Relaxed structures: TaWSe4

In TaWSe4, one Se atom in 16 (next to 3 Ta) was replaced by P, Br or Te. All runs used one cell of 24 atoms, in which the atoms and the lattice relaxed.

P substituting for Se (next to 3 Ta) in TaWSe4 (P-6m2), 1 in 16, relaxed in rev-vdW-DF2 (Quantum ESPRESSO):
{"group": "P3m1", "cell": {"a": 6.742, "c": 12.967}, "sites": [["P", "1a", 0, 0, 0.8789], ["Se", "1a", 0, 0, 0.134], ["Se", "1b", "1/3", "2/3", 0.3732], ["Se", "1b", "1/3", "2/3", 0.6287], ["Se", "3d", 0.0003, 0.5002, 0.1293], ["Se", "3d", 0.0011, 0.5006, 0.8665], ["Se", "3d", 0.3323, 0.1661, 0.6289], ["Se", "3d", 0.334, 0.167, 0.3731], ["Ta", "1b", "1/3", "2/3", 0.998], ["Ta", "3d", 0.3259, 0.1629, 0.9966], ["W", "1a", 0, 0, 0.5005], ["W", "3d", 0.5001, 0.0001, 0.5011]]}

Br substituting for Se (next to 3 Ta) in TaWSe4 (P-6m2), 1 in 16, relaxed in rev-vdW-DF2 (Quantum ESPRESSO):
{"group": "P3m1", "cell": {"a": 6.745, "c": 13.055}, "sites": [["Br", "1a", 0, 0, 0.8702], ["Se", "1a", 0, 0, 0.1233], ["Se", "1b", "1/3", "2/3", 0.372], ["Se", "1b", "1/3", "2/3", 0.626], ["Se", "3d", 0.0015, 0.5008, 0.1343], ["Se", "3d", 0.0024, 0.5012, 0.8692], ["Se", "3d", 0.333, 0.1665, 0.3719], ["Se", "3d", 0.3336, 0.1668, 0.6259], ["Ta", "1b", "1/3", "2/3", 0.0022], ["Ta", "3d", 0.3536, 0.1768, 0.0022], ["W", "1a", 0, 0, 0.499], ["W", "3d", 0, 0.5, 0.4989]]}

Te substituting for Se (next to 3 Ta) in TaWSe4 (P-6m2), 1 in 16, relaxed in rev-vdW-DF2 (Quantum ESPRESSO):
{"group": "P3m1", "cell": {"a": 6.769, "c": 13.156}, "sites": [["Se", "1a", 0, 0, 0.1351], ["Se", "1b", "1/3", "2/3", 0.3711], ["Se", "1b", "1/3", "2/3", 0.6233], ["Se", "3d", 0.3329, 0.1665, 0.3715], ["Se", "3d", 0.3347, 0.1673, 0.6227], ["Se", "3d", 0.5003, 0.0006, 0.8763], ["Se", "3d", 0.5005, 0.001, 0.133], ["Ta", "1b", "1/3", "2/3", 0.0041], ["Ta", "3d", 0.3278, 0.1639, 0.0052], ["Te", "1a", 0, 0, 0.8523], ["W", "1a", 0, 0, 0.4975], ["W", "3d", 0.0006, 0.5003, 0.4969]]}
